Computed properties of Ba2MgCl6 (P-3m1)

Ba2MgCl6 was derived from Ca2MgF6 (P-3m1; itself made from CaF2 by substitution) by replacing Ca by Pb, then replacing Pb by Ba, then replacing F by Cl.

Method
GPAW relaxed the cell in PBE, with GPAW's PBE PAW data sets, plane waves to 600 eV, Gaussian smearing of 0.02 eV. A copy was also relaxed with the machine-learned potential PET-MAD-S 1.6.

Computing times, on virtual CPUs of a shared server
Method | k-points | One run
PBE (GPAW) | 6×6×2 | 2.5 min on 2 CPUs
PET-MAD-S 1.6 | n/a | under 1 s on 1 CPU
One run is the wall time to compute the 9-atom cell from scratch, at fixed geometry with those k-points, plus any analysis of its bands, orbitals and charges, which differs between methods.

A machine-learned potential finds that this structure, once disturbed, distorts and gains at least 67 meV per atom.

Structure
The crystal is trigonal (P-3m1). Its primitive cell in extended XYZ format, in Å:
9
Lattice="5.1733 0 0 -2.5867 4.4802 0 0 0 11.5356" pbc="T T T"
Cl 0 2.987 6.32
Cl 0 0 8.209
Cl 0 0 3.327
Cl 2.587 1.493 5.216
Cl 2.587 1.493 10.449
Cl 0 2.987 1.087
Mg 0 0 5.768
Ba 0 2.987 9.348
Ba 2.587 1.493 2.188

Ba has 8 Cl at 3.03 to 3.27 Å; Mg has 8 Cl at 2.44 to 3.04 Å.

Properties
Property | PBE | PET-MAD-S 1.6
Band gap (eV) | 3.70 | n/a
Formation energy (eV/atom) | −2.250 | −2.567
Volume per atom (Å³) | 29.71 | 28.98
Harmonic-mean electron mass (m_e) | 0.506 | n/a
Harmonic-mean hole mass (m_e) | 4.07 | n/a

In PBE the gap is indirect; the valence edge is mainly Cl p; the conduction edge is mainly Mg s and Cl s.

Stability
At 0 K, PET-MAD-S 1.6 finds it unstable against strain.